Relaxed structures: BeZnGe2As4

Films of BeZnGe2As4 with (100) faces were cut to different thicknesses. Each has the bulk's composition, and bare surfaces. Indices refer to the conventional cell of the ordered crystal (I-42m). On the tetragonal axes of the simpler crystal in which Be and Zn aren't told apart, (100) is of the type {110}. The in-plane lattice was held at the bulk's, and all atoms relaxed.

The (100) surface of BeZnGe2As4 (I-42m), 5.5 Å film, relaxed in r2SCAN:
16
Lattice="5.5364 0 0 0 10.9883 0 0 0 18.3834" pbc="T T F"
As 0.829 4.677 7.034
As 4.707 6.311 7.034
Ge 5.004 2.634 7.523
Ge 0.533 8.354 7.523
Be 2.768 5.494 8.046
Zn 2.768 0 8.563
As 1.047 1.538 9.081
As 4.489 9.45 9.081
As 3.815 3.956 9.302
As 1.721 7.032 9.302
Zn 0 5.494 9.82
Be 0 0 10.338
Ge 2.236 2.86 10.86
Ge 3.301 8.129 10.86
As 3.598 0.817 11.35
As 1.939 10.171 11.35

The (100) surface of BeZnGe2As4 (I-42m), 5.5 Å film, relaxed in PBEsol:
16
Lattice="5.5297 0 0 0 10.9242 0 0 0 18.3834" pbc="T T F"
As 0.828 4.636 7.074
As 4.702 6.288 7.074
Ge 4.968 2.596 7.521
Ge 0.562 8.329 7.521
Be 2.765 5.462 8.027
Zn 2.765 0 8.612
As 1.031 1.531 9.088
As 4.499 9.393 9.088
As 3.796 3.931 9.295
As 1.734 6.993 9.295
Zn 0 5.462 9.772
Be 0 0 10.356
Ge 2.203 2.867 10.862
Ge 3.327 8.058 10.862
As 3.592 0.826 11.31
As 1.937 10.098 11.31

The (100) surface of BeZnGe2As4 (I-42m), 8.3 Å film, relaxed in r2SCAN:
24
Lattice="5.5364 0 0 0 10.9883 0 0 0 21.1518" pbc="T T F"
As 0.85 4.69 6.842
As 4.686 6.298 6.842
Ge 5.151 2.592 7.553
Ge 0.386 8.396 7.553
Be 2.768 5.494 7.845
Zn 2.768 0 8.349
As 4.045 4.153 9.125
As 1.491 6.836 9.125
As 1.165 1.438 9.211
As 4.371 9.55 9.211
Be 0 0 10.576
Ge 2.768 2.74 10.576
Zn 0 5.494 10.576
Ge 2.768 8.249 10.576
As 4.371 1.438 11.941
As 1.165 9.55 11.941
As 1.491 4.153 12.026
As 4.045 6.836 12.026
Zn 2.768 0 12.802
Be 2.768 5.494 13.307
Ge 0.386 2.592 13.598
Ge 5.151 8.396 13.598
As 4.686 4.69 14.309
As 0.85 6.298 14.309

The (100) surface of BeZnGe2As4 (I-42m), 8.3 Å film, relaxed in PBEsol:
24
Lattice="5.5297 0 0 0 10.9242 0 0 0 21.1518" pbc="T T F"
As 0.85 4.65 6.879
As 4.68 6.274 6.879
Ge 5.128 2.55 7.561
Ge 0.401 8.374 7.561
Be 2.765 5.462 7.829
Zn 2.765 0 8.384
As 4.049 4.149 9.115
As 1.481 6.776 9.115
As 1.148 1.434 9.227
As 4.382 9.49 9.227
Be 0 0 10.576
Ge 2.765 2.738 10.576
Zn 0 5.462 10.576
Ge 2.765 8.187 10.576
As 4.382 1.434 11.925
As 1.148 9.49 11.925
As 1.481 4.149 12.037
As 4.049 6.776 12.037
Zn 2.765 0 12.767
Be 2.765 5.462 13.323
Ge 0.401 2.55 13.59
Ge 5.128 8.374 13.59
As 4.68 4.65 14.273
As 0.85 6.274 14.273

The (100) surface of BeZnGe2As4 (I-42m), 11.1 Å film, relaxed in r2SCAN:
32
Lattice="5.5364 0 0 0 10.9883 0 0 0 23.9201" pbc="T T F"
As 0.845 4.684 6.879
As 4.691 6.304 6.879
Ge 5.1 2.611 7.565
Ge 0.437 8.378 7.565
Be 2.768 5.494 7.871
Zn 2.768 0 8.368
As 1.144 1.458 9.182
As 3.994 4.161 9.173
As 1.542 6.827 9.173
As 4.392 9.53 9.182
Be 0 0 10.494
Zn 0 5.494 10.538
Ge 2.656 2.762 10.616
Ge 2.88 8.226 10.616
As 4.165 1.254 11.832
As 1.371 9.734 11.832
As 1.397 4.24 12.088
As 4.139 6.748 12.088
Ge 5.424 2.732 13.304
Ge 0.112 8.256 13.304
Zn 2.768 0 13.382
Be 2.768 5.494 13.426
As 1.226 1.333 14.747
As 3.912 4.036 14.738
As 1.624 6.952 14.738
As 4.31 9.655 14.747
Zn 0 5.494 15.553
Be 0 0 16.049
Ge 2.332 2.884 16.355
Ge 3.205 8.105 16.355
As 3.613 0.81 17.041
As 1.923 10.178 17.041

The (100) surface of BeZnGe2As4 (I-42m), 11.1 Å film, relaxed in PBEsol:
32
Lattice="5.5297 0 0 0 10.9242 0 0 0 23.9201" pbc="T T F"
As 0.845 4.644 6.922
As 4.684 6.28 6.922
Ge 5.073 2.573 7.576
Ge 0.456 8.351 7.576
Be 2.765 5.462 7.863
Zn 2.765 0 8.402
As 1.126 1.452 9.196
As 3.998 4.156 9.172
As 1.532 6.768 9.172
As 4.404 9.472 9.196
Be 0 0 10.498
Zn 0 5.462 10.546
Ge 2.651 2.755 10.618
Ge 2.879 8.169 10.618
As 4.16 1.231 11.821
As 1.37 9.693 11.821
As 1.395 4.231 12.099
As 4.134 6.693 12.099
Ge 5.415 2.707 13.302
Ge 0.114 8.217 13.302
Zn 2.765 0 13.374
Be 2.765 5.462 13.422
As 1.233 1.306 14.748
As 3.891 4.01 14.724
As 1.639 6.914 14.724
As 4.297 9.618 14.748
Zn 0 5.462 15.519
Be 0 0 16.057
Ge 2.308 2.889 16.344
Ge 3.221 8.036 16.344
As 3.61 0.818 16.998
As 1.919 10.107 16.998

The (100) surface of BeZnGe2As4 (I-42m), 13.8 Å film, relaxed in r2SCAN:
40
Lattice="5.5364 0 0 0 10.9883 0 0 0 26.6885" pbc="T T F"
As 0.842 4.687 6.872
As 4.695 6.302 6.872
Ge 5.116 2.598 7.567
Ge 0.42 8.39 7.567
Be 2.768 5.494 7.863
Zn 2.768 0 8.349
As 1.163 1.454 9.191
As 4.006 4.155 9.159
As 1.53 6.834 9.159
As 4.374 9.535 9.191
Be 0 0 10.498
Zn 0 5.494 10.536
Ge 2.708 2.745 10.614
Ge 2.829 8.244 10.614
As 4.218 1.25 11.866
As 1.318 9.739 11.866
As 1.426 4.215 12.053
As 4.111 6.774 12.053
Zn 2.768 0 13.344
Ge 0 2.723 13.344
Be 2.768 5.494 13.344
Ge 0 8.266 13.344
As 4.111 4.215 14.635
As 1.426 6.774 14.635
As 1.318 1.25 14.823
As 4.218 9.739 14.823
Ge 2.829 2.745 16.074
Ge 2.708 8.244 16.074
Be 0 0 16.191
Zn 0 5.494 16.153
As 4.374 1.454 17.497
As 1.53 4.155 17.53
As 4.006 6.834 17.53
As 1.163 9.535 17.497
Zn 2.768 0 18.34
Be 2.768 5.494 18.826
Ge 0.42 2.598 19.122
Ge 5.116 8.39 19.122
As 4.695 4.687 19.817
As 0.842 6.302 19.817

The (100) surface of BeZnGe2As4 (I-42m), 13.8 Å film, relaxed in PBEsol:
40
Lattice="5.5297 0 0 0 10.9242 0 0 0 26.6885" pbc="T T F"
As 0.841 4.647 6.917
As 4.688 6.278 6.917
Ge 5.092 2.557 7.58
Ge 0.437 8.367 7.58
Be 2.765 5.462 7.855
Zn 2.765 0 8.385
As 1.145 1.447 9.211
As 4.01 4.148 9.156
As 1.519 6.776 9.156
As 4.385 9.478 9.211
Be 0 0 10.507
Zn 0 5.462 10.543
Ge 2.707 2.735 10.617
Ge 2.823 8.189 10.617
As 4.215 1.229 11.864
As 1.315 9.695 11.864
As 1.426 4.206 12.06
As 4.104 6.718 12.06
Zn 2.765 0 13.344
Ge 0 2.705 13.344
Be 2.765 5.462 13.344
Ge 0 8.219 13.344
As 4.104 4.206 14.628
As 1.426 6.718 14.628
As 1.315 1.229 14.824
As 4.215 9.695 14.824
Ge 2.823 2.735 16.071
Zn 0 5.462 16.146
Ge 2.707 8.189 16.071
Be 0 0 16.182
As 4.385 1.447 17.478
As 1.519 4.148 17.532
As 4.01 6.776 17.532
As 1.145 9.478 17.478
Zn 2.765 0 18.303
Be 2.765 5.462 18.834
Ge 0.437 2.557 19.109
Ge 5.092 8.367 19.109
As 4.688 4.647 19.772
As 0.841 6.278 19.772
